Monoclinic CdHg6SeTe4S2 from first principles

This crystal was modelled from CdHg6SeTe6 (Imm2; itself made from HgTe by substitution) by replacing 33.3% of the Te by S in an ordered pattern.

We optimised the atoms and lattice with plane-wave r2SCAN in our DFT code, keeping the symmetry. For comparison we relaxed it with the hybrid HSE06 (our DFT code).

Computing times, on virtual CPUs of a shared AMD EPYC server
Method | k-points | One run
r2SCAN (our DFT code) | 6×6×6 | 3.6 min on 4 CPUs
r2SCAN-L (VASP) | 6×6×6 | not given
r2SCAN+D3(BJ)-ATM+SOC (our DFT code) | 6×6×6 | 7.6 min on 8 CPUs
CAM-B3LYP (our DFT code) | 4×4×4 | 4.1 min on 8 CPUs
HSE06 (our DFT code) | 4×4×4 | 2.9 min on 8 CPUs
One run is the wall time to compute the 14-atom cell from scratch, at fixed geometry with those k-points, plus any analysis of its bands, orbitals and charges, which differs between methods. Semilocal runs correct the energies, forces and stresses of CAM-B3LYP (our DFT code) and HSE06 (our DFT code) for a coarse k-mesh, and a single run's time leaves them out.

The formation energy's elemental references include the S8 molecule.

Monoclinic, Cm (No. 8), with a = 32.006 Å, b = 4.484 Å, c = 6.285 Å, β = 101.2°
Se 2a (0.0047, 0, 0.753)
Cd 2a (0.5051, 0, 0.520)
Te 2a (0.1413, 0, 0.897), 2a (0.4315, 0, 0.182), 2a (0.8555, 0, 0.605), 2a (0.7128, 0, 0.468)
S 2a (0.5675, 0, 0.318), 2a (0.2859, 0, 0.031)
Hg 2a (0.6340, 0, 0.619), 2a (0.0703, 0, 0.101), 2a (0.9328, 0, 0.910), 2a (0.3536, 0, 0.331), 2a (0.7843, 0, 0.810), 2a (0.2205, 0, 0.206)

Property | Method and value
Formation energy (eV/atom) | r2SCAN gives −0.268, HSE06 gives −0.320
Volume per atom (Å³) | r2SCAN gives 31.60, HSE06 gives 31.53
Bulk modulus (GPa) | r2SCAN gives 45
Shear modulus (GPa) | r2SCAN gives 14

It has no band gap in r2SCAN. It has none in HSE06 either. CAM-B3LYP typically makes a semiconductor's gap 2.5 eV too wide. The hybrid CAM-B3LYP in our DFT code disagrees on the band gap, giving 2.09 eV.

At 0 K, PBEsol in our DFT code finds no imaginary vibration at the zone centre, though the machine-learned potential PET-OMat-S+D3(BJ) finds a vibration that is very soft or unstable. Its r2SCAN energy of mixing from CdHg6SeTe6 and CdHg6SeS6 in the Imm2 structure is +10 meV/atom.